Relaxed structures: IrCu7

One point defect at a time was put into IrCu7: Cu vacancy (site 2 of 4); Cu vacancy (site 3 of 4); Ir vacancy. The perfect cell has 32 atoms. Its lattice was held, and the atoms relaxed.

IrCu7 (P4/mmm), relaxed in r2SCAN (VASP):
{"group": "P4/mmm", "cell": {"a": 3.64, "c": 7.19}, "sites": [["Cu", "1a", 0, 0, 0], ["Cu", "1c", 0.5, 0.5, 0], ["Cu", "1d", 0.5, 0.5, 0.5], ["Cu", "4i", 0, 0.5, 0.2431], ["Ir", "1b", 0, 0, 0.5]]}

A neutral Cu vacancy (site 2 of 4) in IrCu7 (P4/mmm), 32-atom cell, relaxed in r2SCAN (VASP):
{"group": "I4/mmm", "cell": {"a": 7.28, "c": 14.38}, "sites": [["Cu", "2a", 0, 0, 0], ["Cu", "4c", 0, 0.5, 0], ["Cu", "4d", 0, 0.5, 0.25], ["Cu", "4e", 0, 0, 0.2509], ["Cu", "8h", 0.2494, 0.2494, 0.5], ["Cu", "16n", 0, 0.2477, 0.3799], ["Cu", "16n", 0, 0.2512, 0.1213], ["Ir", "8f", 0.25, 0.25, 0.25]]}

A neutral Cu vacancy (site 2 of 4) in IrCu7 (P4/mmm), 32-atom cell, relaxed in PBEsol (GPAW):
{"group": "I4/mmm", "cell": {"a": 7.26, "c": 14.381}, "sites": [["Cu", "2b", 0, 0, 0.5], ["Cu", "4c", 0, 0.5, 0], ["Cu", "4d", 0, 0.5, 0.25], ["Cu", "4e", 0, 0, 0.2492], ["Cu", "8h", 0.2489, 0.2489, 0], ["Cu", "16n", 0, 0.2476, 0.1204], ["Cu", "16n", 0, 0.2512, 0.3784], ["Ir", "8f", 0.25, 0.25, 0.25]]}

A neutral Cu vacancy (site 3 of 4) in IrCu7 (P4/mmm), 32-atom cell, relaxed in r2SCAN (VASP):
{"group": "I4/mmm", "cell": {"a": 7.28, "c": 14.38}, "sites": [["Cu", "2b", 0, 0, 0.5], ["Cu", "4c", 0, 0.5, 0], ["Cu", "8f", 0.25, 0.25, 0.25], ["Cu", "8h", 0.2493, 0.2493, 0], ["Cu", "16n", 0, 0.2466, 0.1198], ["Cu", "16n", 0, 0.2511, 0.3785], ["Ir", "4d", 0, 0.5, 0.25], ["Ir", "4e", 0, 0, 0.2495]]}

A neutral Cu vacancy (site 3 of 4) in IrCu7 (P4/mmm), 32-atom cell, relaxed in PBEsol (GPAW):
{"group": "I4/mmm", "cell": {"a": 7.26, "c": 14.381}, "sites": [["Cu", "2b", 0, 0, 0.5], ["Cu", "4c", 0, 0.5, 0], ["Cu", "8f", 0.25, 0.25, 0.25], ["Cu", "8h", 0.2488, 0.2488, 0], ["Cu", "16n", 0, 0.2465, 0.1202], ["Cu", "16n", 0, 0.2511, 0.3783], ["Ir", "4d", 0, 0.5, 0.25], ["Ir", "4e", 0, 0, 0.2497]]}

A neutral Ir vacancy in IrCu7 (P4/mmm), 32-atom cell, relaxed in r2SCAN (VASP):
{"group": "I4/mmm", "cell": {"a": 7.28, "c": 14.38}, "sites": [["Cu", "4d", 0, 0.5, 0.25], ["Cu", "4e", 0, 0, 0.2498], ["Cu", "8f", 0.25, 0.25, 0.25], ["Cu", "8h", 0.2457, 0.2457, 0], ["Cu", "16n", 0, 0.2465, 0.1262], ["Cu", "16n", 0, 0.2508, 0.3725], ["Ir", "2b", 0, 0, 0.5], ["Ir", "4c", 0, 0.5, 0]]}
